Tetragonal Ti4MoIr3 from first principles

This crystal was modelled from Zr4MoIr3 (I4/mmm) by replacing Zr by Hf, then replacing Hf by Ti.

How was it computed?
Our DFT code relaxed the cell in PBEsol, with our DFT code's soft PAW datasets, plane waves to 420 eV, Gaussian smearing of 0.1 eV. A copy was also relaxed with the hybrid HSE06 (our DFT code), the machine-learned potential PET-OMat-S and r2SCAN (our DFT code).

Computing times, on virtual CPUs of a shared AMD EPYC server
Method | k-points | One run
PBEsol (our DFT code) | 9×9×9 | 39 s on 1 CPU
r2SCAN (our DFT code) | 9×9×9 | 34 s on 1 CPU
MS1 (VASP) | 9×9×9 | not given
HSE06 (our DFT code) | 7×7×7 | 47 s on 6 CPUs
RPA@r2SCAN (VASP) | n/a | not given
PET-OMat-S | n/a | under 1 s on 1 CPU
One run is the wall time to compute the 8-atom cell from scratch, at fixed geometry with those k-points, plus any analysis of its bands, orbitals and charges, which differs between methods. The RPA's time for a cell covers about twenty starts of its program, on the primitive cell and several k-meshes, which count as one run.

HSE06 tends to make a metal's bands too wide and its moments too large, so a GGA is often nearer to measurement. The density of states is a broadened average over interpolated bands, and can be 20% or more from the value at the Fermi level itself.

Where are the atoms?
Tetragonal, I4/mmm (No. 139), with a = 4.376 Å, c = 12.236 Å
Ti 8g (0, 1/2, 0.1234)
Mo 2a (0, 0, 0)
Ir 2b (0, 0, 1/2), 4e (0, 0, 0.2515)

What does the calculation predict?
Property | PBEsol | HSE06 | PET-OMat-S | r2SCAN
Formation energy (eV/atom) | −0.789 | −0.945 | −0.795 | −0.869
Volume per atom (Å³) | 14.64 | 14.76 | 15.15 | 14.93
Bulk modulus (GPa) | 237 | n/a | 210 | 232
Density of states at E_F (states/eV per atom) | 0.54 | 0.41 | n/a | 0.51
Shear modulus (GPa) | 84 | n/a | 85 | 79
Debye temperature from elasticity (K) | 357 | n/a | 361 | 349
Highest phonon at Γ (cm⁻¹) | 346 | 358 | 340 | 350

It has no band gap in PBEsol, and the states at the Fermi level are mainly Ti d and Ir d. It has none in HSE06 either.

What is known of its stability?
At 0 K, PBEsol finds no imaginary vibration at the zone centre, though HSE06 finds almost no stiffness against one strain. The RPA's numerical error is about 5 meV per atom in a crystal with a clear gap and 15 in one without, or at times three times that, so it doesn't resolve smaller differences. In RPA@r2SCAN (VASP), at the PBEsol geometry and so with some strain energy, this crystal's formation energy from the elements is −0.812 eV/atom.